Relaxed structures: CuInSn

In CuInSn, every Sn atom was replaced by Si, Ag or Bi. Each began in the structure of CuInSn, and the atoms and the lattice relaxed within its symmetry.

CuInSn (I4mm), unstable to distortion according to a learned potential, relaxed in rev-vdW-DF2 (VASP):
{"group": "I4mm", "cell": {"a": 3.2, "c": 12.324}, "sites": [["Cu", "2a", 0, 0, 0.0003], ["In", "2a", 0, 0, 0.6423], ["Sn", "2a", 0, 0, 0.3574]]}

CuInSn (I4mm), unstable to distortion according to a learned potential, relaxed in LDA (CP2K):
{"group": "I4mm", "cell": {"a": 3.121, "c": 12.125}, "sites": [["Cu", "2a", 0, 0, 0.0017], ["In", "2a", 0, 0, 0.6413], ["Sn", "2a", 0, 0, 0.357]]}

CuInSi (I4mm), unstable to distortion according to a learned potential, relaxed in LDA (CP2K):
{"group": "I4mm", "cell": {"a": 2.919, "c": 11.505}, "sites": [["Cu", "2a", 0, 0, 0.9827], ["In", "2a", 0, 0, 0.6553], ["Si", "2a", 0, 0, 0.362]]}

CuInAg (I4mm), unstable to distortion according to a learned potential, relaxed in LDA (CP2K):
{"group": "I4mm", "cell": {"a": 3.295, "c": 8.892}, "sites": [["Ag", "2a", 0, 0, 0.3447], ["Cu", "2a", 0, 0, 0.9954], ["In", "2a", 0, 0, 0.6599]]}

CuInBi (I4mm), unstable to distortion according to a learned potential, relaxed in LDA (CP2K):
{"group": "I4mm", "cell": {"a": 3.203, "c": 12.694}, "sites": [["Bi", "2a", 0, 0, 0.3591], ["Cu", "2a", 0, 0, 0.0068], ["In", "2a", 0, 0, 0.6342]]}

CuInAg (I4mm), held on the lattice of CuInSn, relaxed in rev-vdW-DF2 (VASP):
{"group": "I4mm", "cell": {"a": 3.201, "c": 12.323}, "sites": [["Ag", "2a", 0, 0, 0.3605], ["Cu", "2a", 0, 0, 0.9921], ["In", "2a", 0, 0, 0.6474]]}

CuInAg (I4mm), held on the lattice of CuInSn, relaxed in LDA (CP2K):
{"group": "I4mm", "cell": {"a": 3.121, "c": 12.124}, "sites": [["Ag", "2a", 0, 0, 0.3595], ["Cu", "2a", 0, 0, 0.9939], ["In", "2a", 0, 0, 0.6466]]}
